Trigonal RbFeF6 from first principles

RbFeF6 was built from RbRuF6 (R-3m) by replacing Ru by Fe.

Method
The geometry is from HSE06 (our DFT code, 420 eV cutoff) under symmetry constraints. Values from r2SCAN (our DFT code) follow a separate relaxation.

Computing times, on virtual CPUs of a shared AMD EPYC server
Method | k-points | One run
HSE06 (our DFT code) | 5×5×5 | 65 s on 2 CPUs
r2SCAN (our DFT code) | 5×5×5 | 30 s on 1 CPU
SCAN (GPAW) | 5×5×5 | not given
MGGAC (VASP) | 5×5×5 | not given
r2SCAN+SOC (VASP) | 5×5×5 | not given
RS-DDH (VASP) | 3×3×3 | not given
One run is the wall time to compute the 8-atom cell from scratch, at fixed geometry with those k-points, plus any analysis of its bands, orbitals and charges, which differs between methods. One run of RS-DDH (VASP) leaves out the run for its permittivity.

Bulk RbFeF6 was computed with parallel spins. At its relaxed geometry under PBEsol, the lower of two antiparallel starts ends within 15 meV per magnetic atom, so the true order is left open.

Properties
Method | Band gap (eV) | Formation energy (eV/atom) | Spin moment per atom (μB) | Volume per atom (Å³)
HSE06 | 4.02 | −2.176 | 0.38 | 16.31
r2SCAN | 2.19 | −2.391 | 0.38 | 15.17

The machine-learned potential MACE-MPA-0 disagrees on the volume per atom, giving 18.67 Å³. The hybrid RS-DDH in the program VASP disagrees on the band gap, giving 5.82 eV. The Bethe-Salpeter method HSE06+BSE in the program VASP has no result, as its attraction between an electron and a hole came out nearly as large as the gap, or larger. PBEsol+DMFT in the program w2dynamics has no result, as its self-consistent loop didn't settle.

Stability
At 0 K, HSE06 finds a vibration that is very soft or unstable, though local-orbital vdW-DF2 in the program SIESTA finds no imaginary vibration at the zone centre.

Structure
The crystal is trigonal (R-3m). Its primitive cell in JSON:
{"lattice_angstrom": [[3.8604, 2.2288, 2.5276], [-3.8604, 2.2288, 2.5276], [0.0, -4.4576, 2.5276]], "species": ["F", "F", "F", "F", "F", "F", "Rb", "Fe"], "fractional": [[0.7399, 0.4225, 0.7399], [0.2601, 0.5775, 0.2601], [0.7399, 0.7399, 0.4225], [0.2601, 0.2601, 0.5775], [0.4225, 0.7399, 0.7399], [0.5775, 0.2601, 0.2601], [0.0, 0.0, 0.0], [0.5, 0.5, 0.5]]}